Relaxed structures: Zr2GaC

The amount of Cd in Zr2GaC was varied, by putting it in place of one Ga atom in cells of 28 and 16 atoms. In each cell the atoms and the lattice relaxed.

Cd substituting for Ga in Zr2GaC (R-3m), 14.3% Cd, relaxed in r2SCAN (VASP):
{"group": "R-3", "cell": {"a": 8.82, "c": 21.276}, "sites": [["C", "3b", 0, 0, 0.5], ["C", "18f", 0.048, 0.2385, 0.1669], ["Cd", "3a", 0, 0, 0], ["Ga", "18f", 0.0472, 0.2377, 0.6666], ["Zr", "6c", 0, 0, 0.2268], ["Zr", "18f", 0.0461, 0.2374, 0.4399], ["Zr", "18f", 0.0477, 0.2403, 0.8922]]}

Cd substituting for Ga in Zr2GaC (R-3m), 14.3% Cd, relaxed in PBEsol (Quantum ESPRESSO):
{"group": "R-3", "cell": {"a": 8.727, "c": 21.155}, "sites": [["C", "3b", 0, 0, 0.5], ["C", "18f", 0.048, 0.8096, 0.1668], ["Cd", "3a", 0, 0, 0], ["Ga", "18f", 0.0473, 0.8092, 0.6666], ["Zr", "6c", 0, 0, 0.2266], ["Zr", "18f", 0.0463, 0.8089, 0.4401], ["Zr", "18f", 0.0477, 0.8073, 0.8921]]}

Cd substituting for Ga in Zr2GaC (R-3m), 25% Cd, relaxed in r2SCAN (VASP):
{"group": "R-3m", "cell": {"a": 6.668, "c": 21.465}, "sites": [["C", "3b", 0, 0, 0.5], ["C", "9d", 0, 0.5, 0.5], ["Cd", "3a", 0, 0, 0], ["Ga", "9e", 0, 0.5, 0], ["Zr", "6c", 0, 0, 0.2264], ["Zr", "18h", 0.0011, 0.5005, 0.2253]]}

Cd substituting for Ga in Zr2GaC (R-3m), 25% Cd, relaxed in PBEsol (Quantum ESPRESSO):
{"group": "R-3m", "cell": {"a": 6.596, "c": 21.32}, "sites": [["C", "3b", 0, 0, 0.5], ["C", "9d", 0, 0.5, 0.5], ["Cd", "3a", 0, 0, 0], ["Ga", "9e", 0, 0.5, 0], ["Zr", "6c", 0, 0, 0.2262], ["Zr", "18h", 0.0017, 0.5008, 0.2253]]}
